Crystal record: TiRuGe (P4/nmm)

The starting structure is that of PdNiGe (P4/nmm), with Ni replaced by Ru and Pd replaced by Ti.

Method
PBEsol: plane-wave DFT (Quantum ESPRESSO), gave the structure
PET-MAD-S 1.6: machine-learned potential, relaxed for itself

Computing times, on virtual CPUs of a shared server
Method | k-points | One run
PBEsol (Quantum ESPRESSO) | 9×9×6 | 84 s on 4 CPUs
PET-MAD-S 1.6 | n/a | under 1 s on 1 CPU
One run is the wall time to compute the 6-atom cell from scratch, at fixed geometry with those k-points, plus any analysis of its bands, orbitals and charges, which differs between methods.

The density of states is a broadened average over interpolated bands, and can be 20% or more from the value at the Fermi level itself.

Structure
The crystal is tetragonal (P4/nmm). Its primitive cell in POSCAR format:
TiRuGe
1.0
3.9437 0 0
0 3.9437 0
0 0 6.066
Ti Ge Ru
2 2 2
Direct
0.5 0 0.7114
0 0.5 0.2886
0.5 0 0.2665
0 0.5 0.7335
0.5 0.5 0
0 0 0

Stability
At 0 K, PET-MAD-S 1.6 finds no imaginary vibration in a supercell of 48 atoms.

Properties
Method | Formation energy (eV/atom) | Volume per atom (Å³) | Bulk modulus (GPa) | Density of states at E_F (states/eV per atom)
PBEsol | −0.561 | 15.72 | n/a | 0.45
PET-MAD-S 1.6 | −0.608 | 16.15 | 151 | n/a

It has no band gap in PBEsol, and the states at the Fermi level are mainly Ti d and Ru d.